Relaxed structures: FeNi5

Biaxial strain was applied to FeNi5 in the (001) plane. Positive strain is tensile. The atoms and the rest of the lattice relaxed, so that the only stress is the imposed one.

FeNi5 (P4/mmm), +1% biaxial strain in the (001) plane, spin-polarized, relaxed in PBEsol:
{"group": "P4/mmm", "cell": {"a": 2.482, "c": 10.334}, "sites": [["Fe", "1a", 0, 0, 0], ["Ni", "1d", 0.5, 0.5, 0.5], ["Ni", "2g", 0, 0, 0.336], ["Ni", "2h", 0.5, 0.5, 0.1683]]}

FeNi5 (P4/mmm), +2% biaxial strain in the (001) plane, spin-polarized, relaxed in PBEsol:
{"group": "P4/mmm", "cell": {"a": 2.506, "c": 10.214}, "sites": [["Fe", "1a", 0, 0, 0], ["Ni", "1d", 0.5, 0.5, 0.5], ["Ni", "2g", 0, 0, 0.3362], ["Ni", "2h", 0.5, 0.5, 0.1684]]}

FeNi5 (P4/mmm), +3% biaxial strain in the (001) plane, spin-polarized, relaxed in PBEsol:
{"group": "P4/mmm", "cell": {"a": 2.531, "c": 10.09}, "sites": [["Fe", "1a", 0, 0, 0], ["Ni", "1d", 0.5, 0.5, 0.5], ["Ni", "2g", 0, 0, 0.3365], ["Ni", "2h", 0.5, 0.5, 0.1685]]}

FeNi5 (P4/mmm), +3% biaxial strain in the (001) plane, other dimensions held, spin-polarized, relaxed in PBEsol:
{"group": "P4/mmm", "cell": {"a": 2.531, "c": 10.449}, "sites": [["Fe", "1a", 0, 0, 0], ["Ni", "1d", 0.5, 0.5, 0.5], ["Ni", "2g", 0, 0, 0.3363], ["Ni", "2h", 0.5, 0.5, 0.1683]]}
